Relaxed structures: SnGe4Si7

In SnGe4Si7, every Si atom was replaced by C or Pb. Each began in the structure of SnGe4Si7, and the atoms and the lattice relaxed within its symmetry.

SnGe4Si7 (P3m1), relaxed in AM05+SOC (VASP):
{"group": "P3m1", "cell": {"a": 3.961, "c": 19.493}, "sites": [["Ge", "1a", 0, 0, 0.1203], ["Ge", "1b", "1/3", "2/3", 0.913], ["Ge", "1c", "2/3", "1/3", 0.4717], ["Ge", "1c", "2/3", "1/3", 0.9567], ["Si", "1a", 0, 0, 0.2444], ["Si", "1a", 0, 0, 0.6314], ["Si", "1a", 0, 0, 0.7523], ["Si", "1b", "1/3", "2/3", 0.2818], ["Si", "1b", "1/3", "2/3", 0.7895], ["Si", "1c", "2/3", "1/3", 0.0798], ["Si", "1c", "2/3", "1/3", 0.5943], ["Sn", "1b", "1/3", "2/3", 0.4149]]}

SnGe4Si7 (P3m1), relaxed in vdW-DF3-opt1 (Quantum ESPRESSO):
{"group": "P3m1", "cell": {"a": 3.965, "c": 19.499}, "sites": [["Ge", "1a", 0, 0, 0.1199], ["Ge", "1b", "1/3", "2/3", 0.9138], ["Ge", "1c", "2/3", "1/3", 0.4714], ["Ge", "1c", "2/3", "1/3", 0.9568], ["Si", "1a", 0, 0, 0.2436], ["Si", "1a", 0, 0, 0.6314], ["Si", "1a", 0, 0, 0.7529], ["Si", "1b", "1/3", "2/3", 0.2814], ["Si", "1b", "1/3", "2/3", 0.7906], ["Si", "1c", "2/3", "1/3", 0.0797], ["Si", "1c", "2/3", "1/3", 0.5938], ["Sn", "1b", "1/3", "2/3", 0.4147]]}

SnGe4Si7 (P3m1), relaxed in r2SCAN+SOC (our DFT code):
{"group": "P3m1", "cell": {"a": 3.96, "c": 19.464}, "sites": [["Ge", "1a", 0, 0, 0.1202], ["Ge", "1b", "1/3", "2/3", 0.9137], ["Ge", "1c", "2/3", "1/3", 0.471], ["Ge", "1c", "2/3", "1/3", 0.9569], ["Si", "1a", 0, 0, 0.2441], ["Si", "1a", 0, 0, 0.6312], ["Si", "1a", 0, 0, 0.7525], ["Si", "1b", "1/3", "2/3", 0.2818], ["Si", "1b", "1/3", "2/3", 0.7903], ["Si", "1c", "2/3", "1/3", 0.0799], ["Si", "1c", "2/3", "1/3", 0.5933], ["Sn", "1b", "1/3", "2/3", 0.4151]]}

SnGe4Si7 (P3m1), relaxed in HSE06 (our DFT code):
{"group": "P3m1", "cell": {"a": 3.962, "c": 19.466}, "sites": [["Ge", "1a", 0, 0, 0.1206], ["Ge", "1b", "1/3", "2/3", 0.9136], ["Ge", "1c", "2/3", "1/3", 0.4705], ["Ge", "1c", "2/3", "1/3", 0.957], ["Si", "1a", 0, 0, 0.2445], ["Si", "1a", 0, 0, 0.6308], ["Si", "1a", 0, 0, 0.7521], ["Si", "1b", "1/3", "2/3", 0.2823], ["Si", "1b", "1/3", "2/3", 0.7901], ["Si", "1c", "2/3", "1/3", 0.0801], ["Si", "1c", "2/3", "1/3", 0.593], ["Sn", "1b", "1/3", "2/3", 0.4153]]}

SnGe4Si7 (P3m1), relaxed in HISS (our DFT code):
{"group": "P3m1", "cell": {"a": 3.943, "c": 19.367}, "sites": [["Ge", "1a", 0, 0, 0.1206], ["Ge", "1b", "1/3", "2/3", 0.9139], ["Ge", "1c", "2/3", "1/3", 0.4702], ["Ge", "1c", "2/3", "1/3", 0.957], ["Si", "1a", 0, 0, 0.2444], ["Si", "1a", 0, 0, 0.6307], ["Si", "1a", 0, 0, 0.7522], ["Si", "1b", "1/3", "2/3", 0.2824], ["Si", "1b", "1/3", "2/3", 0.7904], ["Si", "1c", "2/3", "1/3", 0.0801], ["Si", "1c", "2/3", "1/3", 0.5926], ["Sn", "1b", "1/3", "2/3", 0.4155]]}

SnGe4Si7 (P3m1), relaxed in LDA (CP2K):
{"group": "P3m1", "cell": {"a": 3.911, "c": 19.207}, "sites": [["Ge", "1a", 0, 0, 0.1203], ["Ge", "1b", "1/3", "2/3", 0.9139], ["Ge", "1c", "2/3", "1/3", 0.4703], ["Ge", "1c", "2/3", "1/3", 0.9568], ["Si", "1a", 0, 0, 0.2443], ["Si", "1a", 0, 0, 0.6309], ["Si", "1a", 0, 0, 0.7525], ["Si", "1b", "1/3", "2/3", 0.2823], ["Si", "1b", "1/3", "2/3", 0.7904], ["Si", "1c", "2/3", "1/3", 0.0799], ["Si", "1c", "2/3", "1/3", 0.5931], ["Sn", "1b", "1/3", "2/3", 0.4152]]}

SnGe4C7 (P3m1), unstable to distortion according to a learned potential, relaxed in vdW-DF3-opt1 (Quantum ESPRESSO):
{"group": "P3m1", "cell": {"a": 2.776, "c": 20.712}, "sites": [["C", "1a", 0, 0, 0.239], ["C", "1a", 0, 0, 0.6519], ["C", "1a", 0, 0, 0.7271], ["C", "1b", "1/3", "2/3", 0.2595], ["C", "1b", "1/3", "2/3", 0.7503], ["C", "1c", "2/3", "1/3", 0.0975], ["C", "1c", "2/3", "1/3", 0.6288], ["Ge", "1a", 0, 0, 0.1412], ["Ge", "1b", "1/3", "2/3", 0.85], ["Ge", "1c", "2/3", "1/3", 0.0016], ["Ge", "1c", "2/3", "1/3", 0.5289], ["Sn", "1b", "1/3", "2/3", 0.3739]]}

SnGe4C7 (P3m1), unstable to distortion according to a learned potential, relaxed in r2SCAN+SOC (our DFT code):
{"group": "P3m1", "cell": {"a": 2.781, "c": 20.889}, "sites": [["C", "1a", 0, 0, 0.2376], ["C", "1a", 0, 0, 0.6525], ["C", "1a", 0, 0, 0.7266], ["C", "1b", "1/3", "2/3", 0.2586], ["C", "1b", "1/3", "2/3", 0.75], ["C", "1c", "2/3", "1/3", 0.0993], ["C", "1c", "2/3", "1/3", 0.6292], ["Ge", "1a", 0, 0, 0.1411], ["Ge", "1b", "1/3", "2/3", 0.8483], ["Ge", "1c", "2/3", "1/3", 0.0048], ["Ge", "1c", "2/3", "1/3", 0.5308], ["Sn", "1b", "1/3", "2/3", 0.3711]]}

SnGe4C7 (P3m1), unstable to distortion according to a learned potential, relaxed in HSE06 (our DFT code):
{"group": "P3m1", "cell": {"a": 2.769, "c": 20.783}, "sites": [["C", "1a", 0, 0, 0.2393], ["C", "1a", 0, 0, 0.6514], ["C", "1a", 0, 0, 0.7258], ["C", "1b", "1/3", "2/3", 0.26], ["C", "1b", "1/3", "2/3", 0.7488], ["C", "1c", "2/3", "1/3", 0.0996], ["C", "1c", "2/3", "1/3", 0.6283], ["Ge", "1a", 0, 0, 0.1423], ["Ge", "1b", "1/3", "2/3", 0.8477], ["Ge", "1c", "2/3", "1/3", 0.0046], ["Ge", "1c", "2/3", "1/3", 0.5296], ["Sn", "1b", "1/3", "2/3", 0.3725]]}

SnGe4C7 (P3m1), unstable to distortion according to a learned potential, relaxed in HISS (our DFT code):
{"group": "P3m1", "cell": {"a": 2.758, "c": 20.857}, "sites": [["C", "1a", 0, 0, 0.2402], ["C", "1a", 0, 0, 0.6499], ["C", "1a", 0, 0, 0.7236], ["C", "1b", "1/3", "2/3", 0.2609], ["C", "1b", "1/3", "2/3", 0.7465], ["C", "1c", "2/3", "1/3", 0.1029], ["C", "1c", "2/3", "1/3", 0.6269], ["Ge", "1a", 0, 0, 0.1444], ["Ge", "1b", "1/3", "2/3", 0.8442], ["Ge", "1c", "2/3", "1/3", 0.0092], ["Ge", "1c", "2/3", "1/3", 0.5294], ["Sn", "1b", "1/3", "2/3", 0.3718]]}

SnGe4C7 (P3m1), unstable to distortion according to a learned potential, relaxed in LDA (CP2K):
{"group": "P3m1", "cell": {"a": 2.74, "c": 20.32}, "sites": [["C", "1a", 0, 0, 0.2382], ["C", "1a", 0, 0, 0.6522], ["C", "1a", 0, 0, 0.7283], ["C", "1b", "1/3", "2/3", 0.2588], ["C", "1b", "1/3", "2/3", 0.7515], ["C", "1c", "2/3", "1/3", 0.0973], ["C", "1c", "2/3", "1/3", 0.629], ["Ge", "1a", 0, 0, 0.1399], ["Ge", "1b", "1/3", "2/3", 0.8519], ["Ge", "1c", "2/3", "1/3", 0.0011], ["Ge", "1c", "2/3", "1/3", 0.5285], ["Sn", "1b", "1/3", "2/3", 0.3732]]}

SnGe4Pb7 (P3m1), unstable to distortion according to a learned potential, relaxed in PBEsol (our DFT code):
{"group": "P3m1", "cell": {"a": 3.359, "c": 33.523}, "sites": [["Ge", "1a", 0, 0, 0.1335], ["Ge", "1b", "1/3", "2/3", 0.9171], ["Ge", "1c", "2/3", "1/3", 0.4679], ["Ge", "1c", "2/3", "1/3", 0.9677], ["Pb", "1a", 0, 0, 0.2213], ["Pb", "1a", 0, 0, 0.6441], ["Pb", "1a", 0, 0, 0.7417], ["Pb", "1b", "1/3", "2/3", 0.3084], ["Pb", "1b", "1/3", "2/3", 0.8294], ["Pb", "1c", "2/3", "1/3", 0.0583], ["Pb", "1c", "2/3", "1/3", 0.5575], ["Sn", "1b", "1/3", "2/3", 0.4032]]}

SnGe4Pb7 (P3m1), unstable to distortion according to a learned potential, relaxed in AM05+SOC (VASP):
{"group": "P3m1", "cell": {"a": 3.366, "c": 33.644}, "sites": [["Ge", "1a", 0, 0, 0.1335], ["Ge", "1b", "1/3", "2/3", 0.9171], ["Ge", "1c", "2/3", "1/3", 0.4677], ["Ge", "1c", "2/3", "1/3", 0.9679], ["Pb", "1a", 0, 0, 0.2215], ["Pb", "1a", 0, 0, 0.6436], ["Pb", "1a", 0, 0, 0.7417], ["Pb", "1b", "1/3", "2/3", 0.3084], ["Pb", "1b", "1/3", "2/3", 0.8293], ["Pb", "1c", "2/3", "1/3", 0.0589], ["Pb", "1c", "2/3", "1/3", 0.5574], ["Sn", "1b", "1/3", "2/3", 0.4029]]}

SnGe4Pb7 (P3m1), unstable to distortion according to a learned potential, relaxed in vdW-DF3-opt1 (Quantum ESPRESSO):
{"group": "P3m1", "cell": {"a": 3.386, "c": 33.695}, "sites": [["Ge", "1a", 0, 0, 0.1333], ["Ge", "1b", "1/3", "2/3", 0.9173], ["Ge", "1c", "2/3", "1/3", 0.4678], ["Ge", "1c", "2/3", "1/3", 0.9674], ["Pb", "1a", 0, 0, 0.2214], ["Pb", "1a", 0, 0, 0.644], ["Pb", "1a", 0, 0, 0.7417], ["Pb", "1b", "1/3", "2/3", 0.3084], ["Pb", "1b", "1/3", "2/3", 0.8295], ["Pb", "1c", "2/3", "1/3", 0.0581], ["Pb", "1c", "2/3", "1/3", 0.5574], ["Sn", "1b", "1/3", "2/3", 0.4036]]}

SnGe4Pb7 (P3m1), unstable to distortion according to a learned potential, relaxed in r2SCAN+SOC (our DFT code):
{"group": "P3m1", "cell": {"a": 3.473, "c": 33.195}, "sites": [["Ge", "1a", 0, 0, 0.1327], ["Ge", "1b", "1/3", "2/3", 0.9188], ["Ge", "1c", "2/3", "1/3", 0.4639], ["Ge", "1c", "2/3", "1/3", 0.966], ["Pb", "1a", 0, 0, 0.2215], ["Pb", "1a", 0, 0, 0.6419], ["Pb", "1a", 0, 0, 0.7407], ["Pb", "1b", "1/3", "2/3", 0.313], ["Pb", "1b", "1/3", "2/3", 0.831], ["Pb", "1c", "2/3", "1/3", 0.0602], ["Pb", "1c", "2/3", "1/3", 0.5529], ["Sn", "1b", "1/3", "2/3", 0.4075]]}

SnGe4Pb7 (P3m1), unstable to distortion according to a learned potential, relaxed in HSE06 (our DFT code):
{"group": "P3m1", "cell": {"a": 3.425, "c": 33.379}, "sites": [["Ge", "1a", 0, 0, 0.1347], ["Ge", "1b", "1/3", "2/3", 0.917], ["Ge", "1c", "2/3", "1/3", 0.4652], ["Ge", "1c", "2/3", "1/3", 0.967], ["Pb", "1a", 0, 0, 0.2228], ["Pb", "1a", 0, 0, 0.6423], ["Pb", "1a", 0, 0, 0.7401], ["Pb", "1b", "1/3", "2/3", 0.3118], ["Pb", "1b", "1/3", "2/3", 0.829], ["Pb", "1c", "2/3", "1/3", 0.0595], ["Pb", "1c", "2/3", "1/3", 0.5544], ["Sn", "1b", "1/3", "2/3", 0.4061]]}

SnGe4Pb7 (P3m1), unstable to distortion according to a learned potential, relaxed in HISS (our DFT code):
{"group": "P3m1", "cell": {"a": 3.422, "c": 33.167}, "sites": [["Ge", "1a", 0, 0, 0.1353], ["Ge", "1b", "1/3", "2/3", 0.9169], ["Ge", "1c", "2/3", "1/3", 0.4644], ["Ge", "1c", "2/3", "1/3", 0.9666], ["Pb", "1a", 0, 0, 0.223], ["Pb", "1a", 0, 0, 0.6421], ["Pb", "1a", 0, 0, 0.7394], ["Pb", "1b", "1/3", "2/3", 0.3129], ["Pb", "1b", "1/3", "2/3", 0.8291], ["Pb", "1c", "2/3", "1/3", 0.0599], ["Pb", "1c", "2/3", "1/3", 0.5536], ["Sn", "1b", "1/3", "2/3", 0.4067]]}

SnGe4Pb7 (P3m1), unstable to distortion according to a learned potential, relaxed in LDA (CP2K):
{"group": "P3m1", "cell": {"a": 3.293, "c": 33.201}, "sites": [["Ge", "1a", 0, 0, 0.1332], ["Ge", "1b", "1/3", "2/3", 0.9164], ["Ge", "1c", "2/3", "1/3", 0.4714], ["Ge", "1c", "2/3", "1/3", 0.9671], ["Pb", "1a", 0, 0, 0.2202], ["Pb", "1a", 0, 0, 0.6462], ["Pb", "1a", 0, 0, 0.742], ["Pb", "1b", "1/3", "2/3", 0.3066], ["Pb", "1b", "1/3", "2/3", 0.8297], ["Pb", "1c", "2/3", "1/3", 0.0561], ["Pb", "1c", "2/3", "1/3", 0.56], ["Sn", "1b", "1/3", "2/3", 0.4011]]}
